Monoclinic LaYSc2Ge2O10 from first principles

This crystal was derived from LaScGeO5 (C2/c) by replacing 50% of the La by Y in an ordered pattern.

The geometry is from r2SCAN (our DFT code, 500 eV cutoff) under symmetry constraints. Single-point runs followed with the hybrid HSE06 (our DFT code). Values from PBEsol (our DFT code) follow a separate relaxation.

Computing times, on virtual CPUs of a shared AMD EPYC server
Method | k-points | One run
r2SCAN (our DFT code) | 5×5×4 | 2.1 min on 1 CPU
PBEsol (our DFT code) | 5×5×4 | 56 s on 1 CPU
r2SCAN+D3(BJ)-ATM (our DFT code) | 5×5×4 | 58 s on 1 CPU
B3PW91 (VASP) | 3×3×2 | not given
HSE06 (our DFT code) | 3×3×2 | 65 s on 1 CPU
HSE06+BSE (VASP) | 4×4×3 | not given
One run is the wall time to compute the 16-atom cell from scratch, at fixed geometry with those k-points, plus any analysis of its bands, orbitals and charges, which differs between methods. The time of a method with +BSE in its name includes its semilocal bands and screening, but not the run whose gap it borrows.

A machine-learned potential finds that this structure, once disturbed, distorts and gains at least 8 meV per atom.

Property | Method and value
Band gap (eV) | r2SCAN gives 4.46, HSE06 gives 5.53, PBEsol gives 3.68
Formation energy (eV/atom) | r2SCAN gives −3.120, PBEsol gives −2.927
Volume per atom (Å³) | r2SCAN gives 13.08, PBEsol gives 12.93
Harmonic-mean electron mass (m_e) | r2SCAN gives 0.493, PBEsol gives 0.463
Harmonic-mean hole mass (m_e) | r2SCAN gives 1.15, PBEsol gives 1.07
Long-wavelength refractive index | r2SCAN gives 1.96, PBEsol gives 2.05

In r2SCAN the gap is direct; the valence edge is mainly O p. Excitons were added by the Bethe-Salpeter equation (HSE06+BSE, in VASP), on PBEsol bands moved rigidly to the gap of HSE06. The equation's k-mesh and limited bands can put its refractive index 5% off, or 10% near the absorption edge. HSE06's gap is often 1 to 3 eV too narrow in a wide-gap crystal, and about 1 eV in a thin film, which puts the excitons too low by as much, and an index up to 15% too high. In HSE06+BSE, the mean refractive index at 589 nm is 2.04.

At 0 K, r2SCAN finds a vibration that is very soft or unstable.

data_LaYSc2Ge2O10
_symmetry_space_group_name_H-M 'C2'
_symmetry_Int_Tables_number 5
_cell_length_a 6.807
_cell_length_b 9.178
_cell_length_c 7.236
_cell_angle_alpha 90
_cell_angle_beta 112.24
_cell_angle_gamma 90
loop_
_atom_site_label
_atom_site_fract_x
_atom_site_fract_y
_atom_site_fract_z
O1 0 0.0925 0.5
O2 0 0.9126 0
O3 0.1007 0.2181 0.854
O4 0.3714 0.2881 0.6173
O5 0.1847 0.4402 0.1721
O6 0.337 0.0527 0.3205
Sc1 0.0089 0.0008 0.2548
Ge1 0 0.6756 0.5
Ge2 0 0.3245 0
Y1 0 0.3238 0.5
La1 0 0.671 0